Relaxed structures: Sc2Pd3Au4

In Sc2Pd3Au4, a fraction x of the Sc atoms was replaced by Ti. Every composition used one cell of 9 atoms with 2 of these sites, and the atoms and the lattice relaxed.

Sc2Pd3Au4 (C2/m), relaxed in LDA (our DFT code):
{"group": "C2/m", "cell": {"a": 9.108, "b": 3.999, "c": 8.415, "beta": 110.42}, "sites": [["Au", "4i", 0.0039, 0, 0.334], ["Au", "4i", 0.1655, 0.5, 0.8901], ["Pd", "2a", 0, 0, 0], ["Pd", "4i", 0.1662, 0.5, 0.556], ["Sc", "4i", 0.1712, 0.5, 0.2322]]}

Sc2Pd3Au4 (C2/m), relaxed in HSE12 (our DFT code):
{"group": "C2/m", "cell": {"a": 9.343, "b": 4.084, "c": 8.556, "beta": 111.16}, "sites": [["Au", "4i", 0.0033, 0, 0.3341], ["Au", "4i", 0.1654, 0.5, 0.891], ["Pd", "2a", 0, 0, 0], ["Pd", "4i", 0.1674, 0.5, 0.5575], ["Sc", "4i", 0.1719, 0.5, 0.235]]}

ScTiPd3Au4 (Cm), relaxed in PBEsol (VASP):
{"group": "Cm", "cell": {"a": 9.117, "b": 3.972, "c": 8.476, "beta": 110.32}, "sites": [["Au", "2a", 0.0017, 0, 0.3306], ["Au", "2a", 0.1676, 0.5, 0.8939], ["Au", "2a", 0.3366, 0, 0.1127], ["Au", "2a", 0.4954, 0.5, 0.6645], ["Pd", "2a", 0.0066, 0, 0.0057], ["Pd", "2a", 0.1652, 0.5, 0.5526], ["Pd", "2a", 0.3251, 0, 0.4359], ["Sc", "2a", 0.3298, 0, 0.7694], ["Ti", "2a", 0.172, 0.5, 0.2347]]}

ScTiPd3Au4 (Cm), relaxed in LDA (our DFT code):
{"group": "Cm", "cell": {"a": 9.035, "b": 3.936, "c": 8.397, "beta": 110.3}, "sites": [["Au", "2a", 0.0017, 0, 0.3305], ["Au", "2a", 0.1676, 0.5, 0.8937], ["Au", "2a", 0.3363, 0, 0.1125], ["Au", "2a", 0.4956, 0.5, 0.6648], ["Pd", "2a", 0.0062, 0, 0.0052], ["Pd", "2a", 0.1657, 0.5, 0.5528], ["Pd", "2a", 0.3252, 0, 0.4364], ["Sc", "2a", 0.3299, 0, 0.7693], ["Ti", "2a", 0.1719, 0.5, 0.2347]]}

ScTiPd3Au4 (Cm), relaxed in HSE06 (our DFT code):
{"group": "Cm", "cell": {"a": 9.246, "b": 3.994, "c": 8.552, "beta": 110.83}, "sites": [["Au", "2a", 0.001, 0, 0.3305], ["Au", "2a", 0.1677, 0.5, 0.8946], ["Au", "2a", 0.3373, 0, 0.1126], ["Au", "2a", 0.4954, 0.5, 0.6641], ["Pd", "2a", 0.0077, 0, 0.0066], ["Pd", "2a", 0.166, 0.5, 0.5533], ["Pd", "2a", 0.3227, 0, 0.4335], ["Sc", "2a", 0.3291, 0, 0.7677], ["Ti", "2a", 0.1731, 0.5, 0.2372]]}

ScTiPd3Au4 (Cm), relaxed in HSE12 (our DFT code):
{"group": "Cm", "cell": {"a": 9.252, "b": 3.988, "c": 8.548, "beta": 110.96}, "sites": [["Au", "2a", 0.0008, 0, 0.3305], ["Au", "2a", 0.1677, 0.5, 0.8948], ["Au", "2a", 0.3374, 0, 0.1126], ["Au", "2a", 0.4955, 0.5, 0.664], ["Pd", "2a", 0.0079, 0, 0.0067], ["Pd", "2a", 0.1661, 0.5, 0.5533], ["Pd", "2a", 0.3224, 0, 0.4332], ["Sc", "2a", 0.329, 0, 0.7673], ["Ti", "2a", 0.1732, 0.5, 0.2376]]}

Ti2Pd3Au4 (C2/m), relaxed in LDA (our DFT code):
{"group": "C2/m", "cell": {"a": 8.962, "b": 3.872, "c": 8.388, "beta": 110.12}, "sites": [["Au", "4i", 0.0022, 0, 0.3315], ["Au", "4i", 0.1662, 0.5, 0.8906], ["Pd", "2a", 0, 0, 0], ["Pd", "4i", 0.1738, 0.5, 0.5613], ["Ti", "4i", 0.1709, 0.5, 0.2332]]}

Ti2Pd3Au4 (C2/m), relaxed in HSE12 (our DFT code):
{"group": "C2/m", "cell": {"a": 9.203, "b": 3.857, "c": 8.615, "beta": 111.01}, "sites": [["Au", "4i", 0.0025, 0, 0.3319], ["Au", "4i", 0.1662, 0.5, 0.891], ["Pd", "2a", 0, 0, 0], ["Pd", "4i", 0.1767, 0.5, 0.5659], ["Ti", "4i", 0.1724, 0.5, 0.2348]]}
